Relaxed structures: Cs3Sb2I9

In Cs3Sb2I9, a fraction x of the Sb atoms was replaced by As. Every composition used one cell of 14 atoms with 2 of these sites, and the atoms and the lattice relaxed.

Cs3Sb2I9 (P-3m1), relaxed in r2SCAN (VASP):
{"group": "P-3m1", "cell": {"a": 8.536, "c": 10.505}, "sites": [["Cs", "1a", 0, 0, 0], ["Cs", "2d", "1/3", "2/3", 0.328], ["I", "3e", 0, 0.5, 0], ["I", "6i", 0.1685, 0.3369, 0.6639], ["Sb", "2d", "1/3", "2/3", 0.8128]]}

Cs3Sb2I9 (P-3m1), relaxed in PBEsol (SIESTA):
{"group": "P-3m1", "cell": {"a": 8.328, "c": 10.296}, "sites": [["Cs", "1a", 0, 0, 0], ["Cs", "2d", "1/3", "2/3", 0.3296], ["I", "3e", 0, 0.5, 0], ["I", "6i", 0.163, 0.326, 0.6592], ["Sb", "2d", "1/3", "2/3", 0.8097]]}

Cs3SbAsI9 (P3m1), relaxed in PBEsol (SIESTA):
{"group": "P3m1", "cell": {"a": 8.226, "c": 10.123}, "sites": [["As", "1a", 0, 0, 0.1919], ["Cs", "1a", 0, 0, 0.6727], ["Cs", "1b", "1/3", "2/3", 0.9985], ["Cs", "1c", "2/3", "1/3", 0.3275], ["I", "3d", 0.0088, 0.5044, 0.6584], ["I", "3d", 0.1641, 0.3281, 0.3349], ["I", "3d", 0.3266, 0.1633, 0.0047], ["Sb", "1c", "2/3", "1/3", 0.8154]]}

Cs3As2I9 (P-3m1), relaxed in PBE (GPAW):
{"group": "P-3m1", "cell": {"a": 8.44, "c": 10.367}, "sites": [["As", "2d", "1/3", "2/3", 0.816], ["Cs", "1a", 0, 0, 0], ["Cs", "2d", "1/3", "2/3", 0.3174], ["I", "3e", 0, 0.5, 0], ["I", "6i", 0.1746, 0.3492, 0.6729]]}

Cs3As2I9 (P-3m1), relaxed in PBEsol (SIESTA):
{"group": "P-3m1", "cell": {"a": 8.112, "c": 9.974}, "sites": [["As", "2d", "1/3", "2/3", 0.8135], ["Cs", "1a", 0, 0, 0], ["Cs", "2d", "1/3", "2/3", 0.3258], ["I", "3e", 0, 0.5, 0], ["I", "6i", 0.1678, 0.3356, 0.6652]]}
